Relaxed structures from a DFT study of H on O's site in ZnInGaO4 (R3m)

They can include metastable forms and reference structures, such as a clean host or a free molecule. Learned potentials proposed many of the starting structures, and made any amorphous part.

A periodic cell (Ga9HIn9O35Zn9, charge +1), relaxed in r2SCAN:
63
Lattice="-4.966 -8.6013 0 4.966 -8.6013 0 -1.6553 -4.7785 8.5883" pbc="T T T"
O -1.638 -12.422 0.52
O 1.657 -12.42 0.541
O -3.315 -9.552 0.542
O 0.009 -9.571 0.52
O -0.001 -15.292 0.558
O 3.314 -9.549 0.559
O -1.655 -6.676 0.559
O 1.662 -6.693 0.557
O -0.01 -3.826 0.559
O 0.007 -17.202 2.544
Ga -0.004 -15.293 2.521
O -1.653 -14.326 2.527
O 1.646 -14.335 2.536
Ga -1.651 -12.412 2.504
Ga 1.657 -12.42 2.528
O -3.305 -11.471 2.476
O 0.006 -11.47 2.473
O 3.31 -11.453 2.537
Ga -3.3 -9.56 2.505
Ga -0.007 -9.565 2.504
Ga 3.313 -9.545 2.522
O -1.647 -8.599 2.474
O 1.649 -8.605 2.53
Ga -1.653 -6.688 2.527
Ga 1.664 -6.692 2.521
O 0.016 -5.739 2.546
Ga 0.003 -3.82 2.527
O -1.66 -18.097 4.52
O -3.26 -15.318 4.518
O -0.05 -15.313 4.518
O -4.956 -12.415 4.484
O -1.654 -12.387 4.459
O 1.644 -12.415 4.484
O -3.279 -9.573 4.46
O -0.033 -9.577 4.458
O -1.656 -6.702 4.483
In 0.06 -17.235 5.483
In -1.659 -14.259 5.485
In 1.658 -14.331 5.542
In 3.31 -11.468 5.543
In 1.586 -8.634 5.48
In -0.002 -5.731 5.543
In -3.309 -11.464 5.556
In -0.005 -11.464 5.556
In -1.656 -8.602 5.556
O -3.294 -13.393 6.605
O -0.018 -13.394 6.597
O -4.975 -10.483 6.604
O -1.657 -10.509 6.618
O 1.66 -10.485 6.598
O 0.021 -7.651 6.604
O -3.338 -7.648 6.603
O -1.658 -4.774 6.601
H -1.639 -16.253 6.76
Zn -1.644 -16.253 8.586
Zn -3.311 -13.369 8.585
Zn 0.009 -13.376 8.57
Zn -4.966 -10.516 8.581
Zn -1.651 -10.512 8.586
Zn 1.658 -10.519 8.572
Zn -3.305 -7.637 8.581
Zn -0.008 -7.648 8.584
Zn -1.654 -4.775 8.568

A periodic cell (Ga9HIn9O35Zn9, charge -1), relaxed in r2SCAN:
63
Lattice="-4.966 -8.6013 0 4.966 -8.6013 0 -1.6553 -4.7785 8.5883" pbc="T T T"
Zn -1.676 -8.575 0.007
Zn 1.637 -2.881 0.003
O -1.64 -12.416 0.513
O 1.63 -12.403 0.533
O -3.328 -9.557 0.539
O -0.001 -9.557 0.517
O 3.3 -9.549 0.55
O -0.01 -15.294 0.552
O -1.675 -6.66 0.556
O 1.638 -6.687 0.565
O -0.028 -3.833 0.556
O -0.003 -17.204 2.539
Ga -0.015 -15.291 2.519
O -1.666 -14.326 2.499
O 1.632 -14.327 2.527
Ga -1.657 -12.416 2.51
Ga 1.64 -12.411 2.519
O -3.315 -11.479 2.469
O -0.013 -11.46 2.493
O 3.3 -11.447 2.526
Ga -3.305 -9.564 2.498
Ga -0.018 -9.558 2.501
Ga 3.303 -9.543 2.517
O -1.656 -8.59 2.462
O 1.638 -8.603 2.527
Ga -1.666 -6.678 2.526
Ga 1.652 -6.689 2.533
Ga -0.01 -3.822 2.526
O 0.004 -5.737 2.562
O -3.275 -9.583 4.444
O -1.666 -18.097 4.52
O -3.269 -15.314 4.522
O -0.061 -15.313 4.511
O -4.969 -12.406 4.485
O -1.667 -12.413 4.464
O 1.64 -12.413 4.478
O -0.049 -9.566 4.453
O -1.676 -6.706 4.482
In 0.064 -17.237 5.463
In 1.567 -8.634 5.504
In -0.014 -5.73 5.547
In -1.668 -14.285 5.551
In 1.642 -14.331 5.553
In -3.318 -11.469 5.569
In -0.013 -11.463 5.557
In 3.298 -11.465 5.566
In -1.665 -8.602 5.577
O -3.325 -13.382 6.623
O -0.018 -13.396 6.612
O -4.982 -10.465 6.606
O -1.67 -10.512 6.615
O 1.653 -10.487 6.613
O -3.358 -7.654 6.606
O 0.005 -7.64 6.618
O -1.666 -4.779 6.605
H -1.665 -16.126 6.795
Zn -1.669 -16.227 8.535
Zn -0.024 -19.1 8.577
Zn 1.649 -16.239 8.58
Zn 0.001 -13.361 8.575
Zn 3.295 -13.378 8.567
Zn -1.666 -10.519 8.574
Zn 1.639 -10.52 8.582

A periodic cell (Ga9HIn9O35Zn9, charge +1), relaxed in r2SCAN:
63
Lattice="-4.966 -8.6013 0 4.966 -8.6013 0 -1.6553 -4.7785 8.5883" pbc="T T T"
Zn -1.656 -14.325 0.029
Zn 1.674 -14.3 0.018
Zn 3.289 -11.502 0.018
Zn -4.951 -8.61 0.035
Zn 1.645 -8.606 0.029
H 1.639 -12.412 0.168
O 0.021 -15.275 0.55
O -1.643 -12.401 0.55
O -3.291 -9.569 0.559
O -0.013 -9.579 0.551
O 3.307 -9.582 0.55
O -1.661 -6.69 0.556
O 1.65 -6.686 0.557
O -0.002 -3.817 0.555
O 1.666 -14.22 2.365
O 0.102 -11.526 2.377
O 3.217 -11.533 2.365
O -0.005 -17.199 2.495
Ga 0.01 -15.274 2.515
O -1.649 -14.332 2.499
Ga -1.638 -12.422 2.516
O -3.306 -11.482 2.522
Ga -3.3 -9.562 2.516
Ga 0.008 -9.571 2.516
Ga 3.302 -9.574 2.515
O -1.641 -8.597 2.52
O 1.657 -8.607 2.5
Ga -1.651 -6.681 2.52
Ga 1.658 -6.69 2.52
O 0.002 -5.733 2.525
Ga -0.004 -3.828 2.52
Ga 1.657 -12.424 2.839
O -1.654 -18.22 4.458
O -3.302 -15.295 4.465
O 0.054 -15.261 4.457
O -5.02 -12.387 4.466
O -1.598 -12.397 4.46
O -3.312 -9.555 4.462
O 0.006 -9.62 4.459
O -1.711 -6.66 4.465
O 1.661 -12.427 4.656
In 0.002 -17.202 5.505
In -1.648 -14.331 5.522
In -3.31 -11.461 5.517
In -1.659 -8.604 5.517
In 1.655 -8.61 5.522
In -0.005 -5.729 5.519
In 1.656 -14.362 5.687
In -0.019 -11.455 5.676
In 3.334 -11.455 5.688
O -1.642 -16.255 6.585
O -3.31 -13.366 6.571
O -4.94 -10.479 6.641
O -1.685 -10.494 6.621
O -3.323 -7.683 6.64
O -0.01 -7.649 6.572
O -0.032 -13.396 6.652
O 1.655 -10.475 6.653
O -1.626 -4.795 6.657
Zn -3.311 -13.378 8.547
Zn -0.001 -7.647 8.546
Zn -1.651 -16.249 8.556
Zn -1.661 -10.509 8.586

A periodic cell (Ga9HIn9O35Zn9, charge +1), relaxed in r2SCAN:
63
Lattice="-4.966 -8.6013 0 4.966 -8.6013 0 -1.6553 -4.7785 8.5883" pbc="T T T"
Zn -0.009 -11.46 0.002
Zn -3.311 -5.752 0.009
Zn -1.64 -2.857 0.007
O -1.661 -12.429 0.549
O 1.659 -12.426 0.539
O 1.661 -6.693 0.542
O -0.004 -15.368 0.62
O -3.37 -9.521 0.616
O -0.001 -9.548 0.551
O 3.371 -9.517 0.614
O -1.654 -6.697 0.555
O 0.005 -3.822 0.554
H 0.011 -17.227 2.535
Ga 0 -15.227 2.533
O -1.659 -14.324 2.503
O 1.663 -14.324 2.503
Ga -1.649 -12.417 2.522
Ga 1.648 -12.416 2.511
O -3.301 -11.471 2.506
O 0 -11.465 2.488
O 3.307 -11.476 2.503
Ga -3.266 -9.583 2.545
Ga 0.001 -9.561 2.523
Ga 3.265 -9.584 2.535
O -1.648 -8.606 2.512
O 1.649 -8.602 2.499
Ga -1.646 -6.691 2.515
Ga 1.655 -6.689 2.514
O 0.006 -5.737 2.502
Ga 0.006 -3.829 2.515
O -1.592 -18.118 4.436
O -0.002 -15.372 4.429
O -3.303 -15.297 4.467
O -4.959 -12.417 4.46
O -1.653 -12.426 4.477
O 1.647 -12.419 4.461
O 0.006 -9.557 4.478
O -3.371 -9.522 4.454
O -1.658 -6.698 4.461
In -1.664 -14.337 5.541
In 1.656 -14.338 5.505
In -3.317 -11.475 5.546
In 3.313 -11.467 5.505
In -1.652 -8.592 5.545
In 1.652 -8.593 5.547
In 0.002 -5.735 5.518
In 0.001 -11.469 5.554
In 0 -17.204 5.651
O -1.666 -16.238 6.615
O -3.327 -13.386 6.612
O 0.01 -13.408 6.596
O -4.984 -10.532 6.625
O -1.673 -10.502 6.592
O 1.683 -10.508 6.598
O -3.304 -7.62 6.623
O -0.004 -7.627 6.615
O -1.659 -4.774 6.566
Zn -1.653 -4.781 8.485
Zn -3.318 -13.384 8.577
Zn 0.004 -13.383 8.575
Zn -1.656 -10.514 8.57
Zn 1.658 -10.515 8.574
Zn -0.001 -7.636 8.582

A periodic cell (Ga9HIn9O35Zn9, charge -1), relaxed in r2SCAN:
63
Lattice="-4.966 -8.6013 0 4.966 -8.6013 0 -1.6553 -4.7785 8.5883" pbc="T T T"
Zn 1.62 -14.345 0.016
Zn -3.286 -11.452 0.013
Zn 0.007 -11.443 0.016
Zn -1.664 -8.581 0.014
Zn -0.028 -5.684 0.019
Zn 3.299 -11.403 0.105
Zn 1.669 -8.558 0.061
O -0.025 -15.299 0.47
O -1.631 -12.415 0.53
O 1.643 -12.432 0.529
O 1.637 -6.626 0.549
O -3.345 -9.512 0.586
O -0.004 -9.529 0.562
O 3.369 -9.468 0.571
O -1.664 -6.673 0.56
O 0.012 -3.773 0.559
Ga -0.115 -15.496 2.538
O 1.576 -14.379 2.497
O -1.658 -14.316 2.517
Ga -1.579 -12.458 2.537
Ga 1.642 -12.456 2.529
O -3.193 -11.566 2.519
O 3.239 -11.48 2.495
O 0.018 -11.447 2.505
Ga -3.333 -9.653 2.547
Ga 0.019 -9.533 2.539
Ga 3.52 -9.302 2.542
O -1.681 -8.618 2.51
O 1.649 -8.55 2.502
Ga -1.707 -6.684 2.531
Ga 1.638 -6.637 2.525
O -0.039 -5.69 2.52
Ga -0.013 -3.731 2.524
H -4.919 -10.1 2.552
O -1.604 -18.073 4.49
O -3.313 -15.248 4.486
O -4.949 -12.374 4.472
O -1.619 -12.407 4.524
O 1.633 -12.429 4.495
O -3.336 -9.49 4.485
O -0.008 -9.529 4.493
O -1.666 -6.682 4.484
O -0.005 -15.297 4.572
In -3.302 -11.441 5.544
In 3.308 -11.426 5.478
In 1.655 -8.563 5.532
In 0 -5.702 5.513
In -1.649 -14.304 5.582
In 1.642 -14.32 5.563
In 0.006 -11.445 5.581
In -1.658 -8.567 5.573
In 0.008 -17.165 5.67
O -1.69 -16.211 6.642
O -3.327 -13.351 6.627
O -4.966 -10.507 6.612
O -1.668 -10.474 6.625
O 1.668 -10.475 6.581
O 0.004 -7.601 6.621
O -1.644 -4.748 6.551
O 0.008 -13.347 6.672
O -3.285 -7.611 6.687
Zn -1.635 -4.737 8.491
Zn -3.303 -19.093 8.568

A periodic cell (Ga25HIn25O99Zn25, charge +1), relaxed in r2SCAN:
175
Lattice="-8.2766 -4.7785 8.5883 0 9.557 8.5883 -8.2766 4.7785 -8.5883" pbc="T T T"
Ga -9.93 3.822 -6.056
Ga -6.621 3.822 -6.056
O -8.276 4.777 -6.063
Ga -8.276 6.688 -6.056
O -9.935 3.82 -4.099
O -6.618 3.82 -4.099
O -8.277 6.693 -4.099
In -8.277 4.777 -3.05
In -13.243 1.908 -3.026
In -9.932 1.908 -3.027
In -6.621 1.907 -3.03
In -3.311 1.91 -3.029
In -11.59 4.778 -3.03
In -4.963 4.778 -3.031
In -9.934 7.646 -3.03
In -6.62 7.645 -3.027
In -8.275 10.512 -3.027
O -11.587 2.866 -1.966
O -8.275 2.874 -1.959
O -4.968 2.867 -1.969
O -9.925 5.728 -1.965
O -6.627 5.727 -1.96
O -8.277 8.599 -1.967
Zn -9.931 0.004 -0.004
Zn -6.621 0.004 -0.004
Zn -3.308 0 -0.002
Zn -11.595 2.86 0.001
Zn -8.274 2.883 0.002
Zn -4.958 2.861 -0.007
Zn -1.655 2.863 -0.002
Zn -13.236 5.731 -0.005
Zn -9.918 5.725 -0.008
Zn -6.635 5.721 0.001
Zn -3.315 5.73 -0.004
Zn -11.583 8.596 -0.005
Zn -8.276 8.609 0
Zn -4.971 8.596 -0.003
Zn -6.623 11.469 -0.002
H -8.276 4.779 0.18
O -13.242 1.91 0.566
O -9.915 1.929 0.562
O -6.632 1.929 0.563
O -3.314 1.911 0.568
O -11.56 4.781 0.561
O -4.989 4.777 0.563
O -9.922 7.619 0.561
O -6.63 7.62 0.562
O -8.277 10.51 0.566
O -8.274 2.98 2.393
O -9.831 5.675 2.397
O -6.719 5.673 2.394
Ga -11.587 -0.948 2.537
Ga -8.276 -0.944 2.542
Ga -4.965 -0.949 2.538
O -13.244 0.001 2.523
O -9.93 0.022 2.527
O -6.62 0.022 2.529
O -3.307 0 2.524
Ga -13.245 1.908 2.534
Ga -9.928 1.928 2.535
Ga -6.621 1.927 2.536
Ga -3.305 1.907 2.535
O -14.896 2.862 2.521
O -11.584 2.867 2.519
O -4.965 2.866 2.53
O -1.654 2.862 2.524
Ga -14.889 4.773 2.538
Ga -11.569 4.771 2.534
Ga -4.981 4.769 2.536
Ga -1.661 4.773 2.538
O -13.219 5.72 2.528
O -3.33 5.721 2.529
Ga -13.23 7.637 2.542
Ga -9.917 7.632 2.534
Ga -6.635 7.632 2.535
Ga -3.321 7.637 2.542
O -11.565 8.587 2.528
O -8.276 8.597 2.519
O -4.986 8.586 2.527
Ga -11.578 10.507 2.538
Ga -8.276 10.515 2.534
Ga -4.973 10.507 2.537
O -9.928 11.468 2.521
O -6.624 11.468 2.523
Ga -8.275 4.776 2.858
O -11.584 -0.953 4.486
O -8.278 -0.952 4.489
O -4.97 -0.955 4.488
O -13.236 1.914 4.489
O -9.88 1.949 4.481
O -6.675 1.947 4.483
O -3.315 1.913 4.489
O -14.894 4.777 4.487
O -11.529 4.803 4.481
O -5.025 4.805 4.483
O -1.659 4.78 4.487
O -13.238 7.641 4.489
O -9.925 7.58 4.481
O -6.629 7.579 4.481
O -3.315 7.642 4.489
O -11.585 10.508 4.487
O -8.277 10.504 4.489
O -4.968 10.506 4.486
O -8.274 4.776 4.679
In -11.58 2.871 5.547
In -4.973 2.87 5.545
In -8.277 8.59 5.547
In -8.278 -2.867 5.566
In -9.932 0 5.551
In -6.622 -0.001 5.552
In -13.243 5.731 5.551
In -3.312 5.733 5.552
In -14.897 8.599 5.566
In -11.586 8.601 5.55
In -4.967 8.6 5.551
In -1.657 8.6 5.566
In -8.277 2.842 5.705
In -9.951 5.744 5.701
In -6.601 5.744 5.705
O -9.935 -1.911 6.619
O -6.62 -1.912 6.619
O -11.579 0.961 6.613
O -4.974 0.959 6.613
O -13.234 3.825 6.613
O -3.319 3.826 6.613
O -14.897 6.686 6.619
O -1.656 6.687 6.619
O -9.931 9.546 6.613
O -6.623 9.545 6.613
O -13.24 9.555 6.619
O -3.314 9.557 6.619
O -8.278 0.918 6.654
O -9.961 3.806 6.681
O -6.592 3.805 6.681
O -11.618 6.706 6.652
O -8.277 6.721 6.681
O -4.935 6.708 6.655
Zn -6.622 -1.915 8.587
Zn -8.276 0.935 8.628
Zn -9.946 3.814 8.65
Zn -11.604 6.698 8.627
Zn -4.949 6.698 8.629
Zn -1.654 6.69 8.587
Zn -13.245 9.555 8.587
Zn 0 9.555 8.588
Zn -6.607 3.814 8.65
Zn -8.277 6.705 8.65
O -8.277 -2.869 9.152
O -9.947 -0.005 9.163
O -6.604 -0.004 9.162
O -11.608 2.853 9.169
O -8.277 2.856 9.165
O -4.945 2.853 9.17
O -13.254 5.721 9.162
O -9.941 5.738 9.165
O -6.613 5.738 9.165
O -3.3 5.72 9.162
O -14.898 8.6 9.153
O -11.583 8.616 9.162
O -8.276 8.625 9.169
O -4.97 8.616 9.163
O -1.656 8.6 9.152
O -8.275 0.945 11.106
Ga -8.276 2.861 11.133
O -9.938 3.817 11.103
O -6.613 3.817 11.104
Ga -9.935 5.735 11.133
Ga -6.616 5.735 11.133
O -11.594 6.693 11.106
O -8.275 6.697 11.104
O -4.957 6.692 11.106
O -8.277 2.867 13.078
O -9.932 5.733 13.077
O -6.623 5.733 13.078
O -8.277 4.777 15.208

A periodic cell (Ga9HIn9O35Zn9, charge +1), relaxed in HSE06:
63
Lattice="-4.966 -8.6013 0 4.966 -8.6013 0 -1.6553 -4.7785 8.5883" pbc="T T T"
Zn -1.659 -14.325 0.023
Zn -4.949 -8.611 0.032
Zn 1.644 -8.603 0.024
Zn -3.296 -5.723 0.011
Zn -1.659 -2.884 0.01
H 1.648 -12.418 0.185
O 0.015 -15.278 0.557
O -1.642 -12.403 0.555
O -3.29 -9.569 0.564
O -0.012 -9.579 0.556
O 3.307 -9.577 0.557
O -1.659 -6.69 0.562
O 1.647 -6.685 0.559
O -0.002 -3.819 0.562
O 1.661 -14.222 2.38
O 0.103 -11.527 2.391
O 3.217 -11.528 2.38
O 0 -17.201 2.502
Ga 0.004 -15.277 2.517
O -1.651 -14.333 2.504
Ga -1.639 -12.425 2.517
O -3.306 -11.482 2.53
Ga -3.298 -9.563 2.517
Ga 0.01 -9.57 2.518
Ga 3.301 -9.566 2.517
O -1.64 -8.597 2.53
O 1.656 -8.604 2.504
Ga -1.652 -6.68 2.523
Ga 1.656 -6.689 2.519
O 0.001 -5.733 2.528
Ga -0.005 -3.829 2.523
Ga 1.659 -12.425 2.845
O -1.653 -18.212 4.458
O -3.304 -15.294 4.465
O 0.049 -15.266 4.459
O -5.014 -12.393 4.467
O -1.604 -12.402 4.46
O -3.312 -9.556 4.467
O 0.007 -9.612 4.46
O -1.704 -6.663 4.467
O 1.661 -12.427 4.658
In -0.001 -17.202 5.512
In -1.65 -14.329 5.522
In -3.309 -11.47 5.517
In -1.653 -8.6 5.518
In 1.655 -8.607 5.521
In -0.005 -5.73 5.521
In 1.658 -14.361 5.676
In -0.022 -11.456 5.663
In 3.335 -11.455 5.675
O -1.645 -16.251 6.572
O -3.312 -13.37 6.567
O -0.029 -13.394 6.639
O -4.939 -10.486 6.626
O -1.684 -10.494 6.607
O 1.654 -10.478 6.639
O -3.319 -7.678 6.625
O -0.008 -7.648 6.566
O -1.628 -4.792 6.646
Zn -1.664 -16.242 8.548
Zn -3.312 -13.379 8.549
Zn -0.001 -7.645 8.548
Zn -1.662 -10.509 8.58

A periodic cell (Ga9HIn9O35Zn9, net moment 1 μB), relaxed in HSE06:
63
Lattice="-4.966 -8.6013 0 4.966 -8.6013 0 -1.6553 -4.7785 8.5883" pbc="T T T"
Zn -1.659 -14.326 0.018
Zn -4.95 -8.611 0.028
Zn 1.646 -8.602 0.018
Zn -3.298 -5.723 0.006
Zn -1.661 -2.883 0.004
H 1.649 -12.417 0.169
O 0.017 -15.276 0.549
O -1.641 -12.404 0.547
O -0.01 -9.579 0.548
O 3.306 -9.579 0.55
O -3.288 -9.57 0.556
O -1.659 -6.689 0.553
O 1.646 -6.684 0.553
O -0.004 -3.819 0.553
O 1.662 -14.217 2.368
O 0.105 -11.527 2.383
O 3.213 -11.53 2.372
O -0.001 -17.201 2.488
Ga 0.006 -15.276 2.515
O -1.651 -14.331 2.491
Ga -1.637 -12.424 2.514
O -3.306 -11.482 2.519
Ga -3.298 -9.563 2.514
Ga 0.01 -9.57 2.514
Ga 3.301 -9.567 2.515
O -1.64 -8.596 2.519
O 1.655 -8.604 2.491
Ga -1.652 -6.68 2.519
Ga 1.656 -6.688 2.517
O 0 -5.732 2.519
Ga -0.006 -3.828 2.519
Ga 1.658 -12.424 2.844
O -1.653 -18.212 4.456
O -3.302 -15.294 4.462
O 0.05 -15.264 4.455
O -5.015 -12.392 4.463
O -1.601 -12.401 4.456
O -3.312 -9.555 4.465
O 0.008 -9.613 4.456
O -1.705 -6.661 4.462
O 1.663 -12.427 4.654
In 0 -17.2 5.503
In -1.648 -14.332 5.515
In -3.31 -11.47 5.507
In -1.652 -8.598 5.506
In 1.657 -8.607 5.515
In -0.004 -5.73 5.514
In 1.659 -14.364 5.674
In -0.02 -11.455 5.659
In 3.339 -11.454 5.674
O -1.643 -16.253 6.571
O -3.308 -13.37 6.563
O -0.027 -13.395 6.636
O -4.936 -10.485 6.623
O -1.685 -10.494 6.602
O 1.657 -10.478 6.636
O -3.317 -7.682 6.622
O -0.005 -7.65 6.563
O -1.626 -4.793 6.644
Zn -1.664 -16.241 8.543
Zn -3.31 -13.379 8.541
Zn -0.001 -7.646 8.541
Zn -1.661 -10.508 8.572

A periodic cell (Ga9HIn9O35Zn9, charge +1), relaxed in DD-RSH-CAM:
63
Lattice="-4.966 -8.6013 0 4.966 -8.6013 0 -1.6553 -4.7785 8.5883" pbc="T T T"
Zn -1.66 -14.327 0.023
Zn -4.951 -8.61 0.032
Zn 1.646 -8.601 0.023
Zn -3.3 -5.77 0.002
Zn -1.619 -2.858 0.002
H 1.649 -12.419 0.186
O 0.011 -15.283 0.574
O -1.647 -12.407 0.57
O -3.293 -9.567 0.575
O -0.01 -9.572 0.57
O 3.309 -9.57 0.574
O -1.657 -6.693 0.575
O 1.648 -6.686 0.571
O 0.002 -3.82 0.575
O 1.662 -14.23 2.397
O 0.095 -11.522 2.41
O 3.223 -11.525 2.397
O 0.001 -17.201 2.5
Ga 0.001 -15.278 2.527
O -1.652 -14.334 2.502
Ga -1.642 -12.429 2.527
O -3.305 -11.479 2.528
Ga -3.301 -9.562 2.527
Ga 0.012 -9.565 2.526
Ga 3.302 -9.563 2.528
O -1.643 -8.599 2.527
O 1.657 -8.603 2.502
Ga -1.646 -6.683 2.53
Ga 1.655 -6.689 2.527
O 0.002 -5.734 2.522
Ga -0.001 -3.832 2.53
Ga 1.659 -12.425 2.831
O -1.651 -18.203 4.463
O -3.306 -15.293 4.468
O 0.042 -15.271 4.462
O -5.009 -12.4 4.468
O -1.609 -12.406 4.465
O -3.314 -9.554 4.473
O 0.008 -9.605 4.463
O -1.696 -6.663 4.468
O 1.66 -12.427 4.641
In 0.003 -17.202 5.514
In -1.65 -14.332 5.512
In -3.31 -11.465 5.505
In -1.656 -8.602 5.505
In 1.654 -8.606 5.512
In -0.004 -5.731 5.515
In -0.018 -11.456 5.645
In 1.656 -14.358 5.651
In 3.331 -11.456 5.651
O -1.652 -16.249 6.562
O -3.311 -13.367 6.56
O -0.027 -13.393 6.625
O -4.947 -10.499 6.61
O -1.678 -10.498 6.597
O 1.656 -10.48 6.626
O -3.31 -7.666 6.61
O -0.01 -7.649 6.561
O -1.631 -4.791 6.633
Zn -1.7 -16.221 8.544
Zn -3.312 -13.38 8.557
Zn -1.659 -10.51 8.583
Zn 0 -7.645 8.557

A periodic cell (Ga9HIn9O35Zn9, net moment 1 μB), relaxed in DD-RSH-CAM:
63
Lattice="-4.966 -8.6013 0 4.966 -8.6013 0 -1.6553 -4.7785 8.5883" pbc="T T T"
Zn -1.66 -14.328 0.018
Zn -4.951 -8.61 0.029
Zn 1.647 -8.6 0.018
Zn -3.299 -5.763 0
H 1.653 -12.419 0.177
O 0.012 -15.281 0.564
O -1.646 -12.408 0.56
O -3.291 -9.568 0.569
O -0.009 -9.572 0.56
O 3.308 -9.572 0.564
O -1.654 -6.692 0.565
O 1.648 -6.685 0.564
O 0.002 -3.822 0.565
O 1.661 -14.222 2.379
O 0.099 -11.524 2.395
O 3.217 -11.527 2.382
O 0 -17.201 2.491
Ga 0.001 -15.277 2.52
O -1.653 -14.331 2.49
Ga -1.641 -12.426 2.519
O -3.307 -11.479 2.521
Ga -3.299 -9.562 2.522
Ga 0.01 -9.566 2.519
Ga 3.3 -9.562 2.52
O -1.643 -8.597 2.521
O 1.655 -8.603 2.491
Ga -1.648 -6.681 2.523
Ga 1.656 -6.689 2.52
O 0.002 -5.733 2.516
Ga -0.003 -3.831 2.523
Ga 1.658 -12.424 2.834
O -1.652 -18.206 4.455
O -3.304 -15.293 4.46
O 0.044 -15.268 4.455
O -5.011 -12.397 4.461
O -1.606 -12.404 4.456
O -3.314 -9.554 4.47
O 0.008 -9.608 4.456
O -1.699 -6.662 4.46
O 1.662 -12.427 4.641
In -0.003 -17.199 5.51
In -1.649 -14.332 5.51
In -3.31 -11.473 5.503
In -1.649 -8.596 5.503
In 1.657 -8.606 5.51
In -0.003 -5.731 5.512
In -0.02 -11.455 5.645
In 1.659 -14.364 5.656
In 3.338 -11.455 5.657
O -1.651 -16.249 6.56
O -3.308 -13.372 6.557
O -0.023 -13.394 6.622
O -4.939 -10.495 6.608
O -1.681 -10.495 6.59
O 1.658 -10.483 6.622
O -3.31 -7.675 6.607
O -0.004 -7.649 6.557
O -1.63 -4.791 6.631
Zn -1.695 -16.222 8.54
Zn -3.311 -13.38 8.548
Zn 0 -7.645 8.549
Zn -1.658 -10.511 8.574
Zn -3.282 -7.64 8.587
